Relaxed structures: LiBe2PbGe

In LiBe2PbGe, one Ge atom in 6 was replaced by Si or As. All runs used one cell of 30 atoms, in which the atoms and the lattice relaxed.

Si substituting for Ge in LiBe2PbGe (P4/nmm), 1 in 6, relaxed in PBE (VASP):
{"group": "C222", "cell": {"a": 5.53, "b": 16.563, "c": 11.07}, "sites": [["Be", "2c", 0, 0.5, 0.5], ["Be", "2d", 0, 0, 0.5], ["Be", "4h", 0, 0.1665, 0.5], ["Be", "4h", 0, 0.3335, 0.5], ["Be", "4k", 0.25, 0.25, 0.1235], ["Be", "8l", 0.2449, 0.4197, 0.8761], ["Ge", "2a", 0, 0, 0], ["Ge", "4g", 0, 0.166, 0], ["Ge", "4g", 0, 0.3363, 0], ["Li", "4k", 0.25, 0.25, 0.7875], ["Li", "8l", 0.2491, 0.4169, 0.2133], ["Pb", "4k", 0.25, 0.25, 0.3471], ["Pb", "8l", 0.2499, 0.0831, 0.6527], ["Si", "2b", 0, 0.5, 0]]}

As substituting for Ge in LiBe2PbGe (P4/nmm), 1 in 6, relaxed in PBE (VASP):
{"group": "C222", "cell": {"a": 5.585, "b": 16.827, "c": 10.992}, "sites": [["As", "2b", 0, 0.5, 0], ["Be", "2c", 0, 0.5, 0.5], ["Be", "2d", 0, 0, 0.5], ["Be", "4h", 0, 0.1618, 0.5], ["Be", "4h", 0, 0.3372, 0.5], ["Be", "4k", 0.25, 0.25, 0.1267], ["Be", "8l", 0.2459, 0.4164, 0.8795], ["Ge", "2a", 0, 0, 0], ["Ge", "4g", 0, 0.1667, 0], ["Ge", "4g", 0, 0.3297, 0], ["Li", "4k", 0.25, 0.25, 0.7822], ["Li", "8l", 0.2358, 0.0888, 0.2179], ["Pb", "4k", 0.25, 0.25, 0.3523], ["Pb", "8l", 0.2457, 0.4186, 0.6546]]}
